Cs6H2ClF3 (Cm)

Cs6H2ClF3 was modelled from Na3HF2 (P-3m1) by replacing 25% of the F by Cl in an ordered pattern, then replacing Na by Cs.

How was it computed?
Our DFT code relaxed the cell in HSE06, with our DFT code's soft PAW datasets, plane waves to 420 eV, Gaussian smearing of 0.02 eV, and energies, forces and stresses corrected to twice the k-points along each axis by r2SCAN's change. A copy was also relaxed with r2SCAN (our DFT code).

Computing times, on virtual CPUs of a shared AMD EPYC server
Method | k-points | One run
HSE06 (our DFT code) | 4×2×4 | 1.7 min on 2 CPUs
r2SCAN (our DFT code) | 6×4×6 | 2.8 min on 1 CPU
r2SCAN-L (VASP) | 6×4×6 | not given
r2SCAN+D3(BJ) (our DFT code) | 6×4×6 | 94 s on 1 CPU
DD-r2SCANH+SOC (our DFT code) | 4×2×4 | 6.2 min on 8 CPUs
One run is the wall time to compute the 12-atom cell from scratch, at fixed geometry with those k-points, plus any analysis of its bands, orbitals and charges, which differs between methods. One run of DD-r2SCANH+SOC (our DFT code) leaves out the run for its permittivity. Semilocal runs correct the energies, forces and stresses of HSE06 (our DFT code) for a coarse k-mesh, and a single run's time leaves them out.

The HSE06 k-mesh is coarse, which can put its gap about 0.05 eV off.

What does the calculation predict?
Method | Band gap (eV) | Formation energy (eV/atom) | Volume per atom (Å³) | Bulk modulus (GPa)
HSE06 | 4.15 | −1.739 | 31.92 | 14
r2SCAN | 3.58 | −1.870 | 31.14 | 16

In HSE06 the gap is indirect. The hybrid DD-r2SCANH+SOC in our DFT code disagrees on the band gap, giving 6.06 eV.

What is known of its stability?
At 0 K, PBEsol in our DFT code finds no imaginary vibration at the zone centre, though the machine-learned potential SevenNet-0 finds a vibration that is very soft or unstable.

Where are the atoms?
{"space_group": "Cm (No. 8)", "abc_angstrom": [23.291, 4.464, 7.812], "angles": [90, 109.42, 90], "sites": [["H", "2a", 0.7507, 0, 0.7555], ["H", "2a", 0.258, 0, 0.2536], ["Cl", "2a", 0.0812, 0, 0.4143], ["F", "2a", 0.5797, 0, 0.9122], ["F", "2a", 0.9133, 0, 0.5842], ["F", "2a", 0.4163, 0, 0.0746], ["Cs", "2a", 0.9955, 0, 0.9759], ["Cs", "2a", 0.4877, 0, 0.5106], ["Cs", "2a", 0.3356, 0, 0.6769], ["Cs", "2a", 0.8425, 0, 0.1663], ["Cs", "2a", 0.6752, 0, 0.3202], ["Cs", "2a", 0.1642, 0, 0.8557]]}